FeCo4In5 (P4/mmm)

This crystal was derived from FeCo4Ga5 (P4/mmm) by replacing Ga by In.

VASP relaxed the cell in r2SCAN, with PBE PAW potentials (Fe, Co, In_d), a 450 eV cutoff, Gaussian smearing of 0.1 eV. That geometry also served for OFR2 (VASP). A copy was also relaxed with PBEsol (VASP) and the machine-learned potential SevenNet-l3i5.

Computing times, on virtual CPUs of a shared Intel Xeon server
Method | k-points | One run
r2SCAN (VASP) | 11×11×2 | not given
PBEsol (VASP) | 11×11×2 | not given
OFR2 (VASP) | 11×11×2 | not given
r2SCAN+rVV10 (VASP) | 11×11×2 | not given
SevenNet-l3i5 | n/a | under 1 s on 1 CPU
PBEsol+DMFT (w2dynamics) | 12×12×2 | 15 min on 8 CPUs
One run is the wall time to compute the 10-atom cell from scratch, at fixed geometry with those k-points, plus any analysis of its bands, orbitals and charges, which differs between methods. DMFT's k-points and times are for primitive cells, which can have fewer atoms, and one run covers its bands and all the iterations of its loop.

r2SCAN tends to overstate a metal's moments. Optical values are for the mean permittivity over polarisations, from direct transitions, broadened by 0.1 eV or more, and lack excitons, local fields and phonons. They have a k-mesh of their own (16×16×4), which can leave them a few per cent off. Free electrons have Gaussian fillings of 0.2 eV here, and an assumed damping of 0.1 eV. In tests on known metals, the reflectance of orange or red light was typically 5 points off, but up to 30 in coloured ones such as copper and gold. In tests on known crystals, the index and extinction at 193 nm were typically 0.1 off, and at times 0.6. OFR2 is an orbital-free form of r2SCAN, made for metals, which takes the density's Laplacian in place of the kinetic energy density. The spins were started parallel, and another order may lie lower.

data_FeCo4In5
_symmetry_space_group_name_H-M 'P4/mmm'
_symmetry_Int_Tables_number 123
_cell_length_a 3.105
_cell_length_b 3.105
_cell_length_c 16.039
_cell_angle_alpha 90
_cell_angle_beta 90
_cell_angle_gamma 90
loop_
_atom_site_label
_atom_site_fract_x
_atom_site_fract_y
_atom_site_fract_z
Fe1 0 0 0
Co1 0 0 0.2064
Co2 0 0 0.4026
In1 0.5 0.5 0.5
In2 0.5 0.5 0.1108
In3 0.5 0.5 0.3055

Property | r2SCAN | PBEsol | SevenNet-l3i5 | OFR2
Formation energy (eV/atom) | 0.191 | 0.130 | 0.150 | n/a
Spin moment per atom (μB) | 0.62 | 0.33 | n/a | 0.49
Volume per atom (Å³) | 15.47 | 14.75 | 15.54 | n/a
Reflectance at 589 nm (%) | 46.3 | 41.1 | n/a | n/a
Refractive index at 589 nm | 2.65 | 2.20 | n/a | n/a
Extinction coefficient at 193 nm | 2.77 | 2.83 | n/a | n/a

It has no band gap in r2SCAN, and the states at the Fermi level are mainly Co d. Dynamical mean-field theory (PBEsol+DMFT in w2dynamics; U = 7.3 eV and J = 0.88 eV on Co d; U = 6.6 eV and J = 0.82 eV on Fe d) describes the paramagnet at 600 K. Such results depend on U and J. The paramagnet is a bad metal, in which d electrons of Fe scatter too strongly to form quasiparticles, so it has no mass enhancement. It has unscreened d moments of up to 2.1 μB.

At 0 K, SevenNet-l3i5 finds no imaginary vibration in a supercell of 40 atoms. In r2SCAN it is unstable against its elements.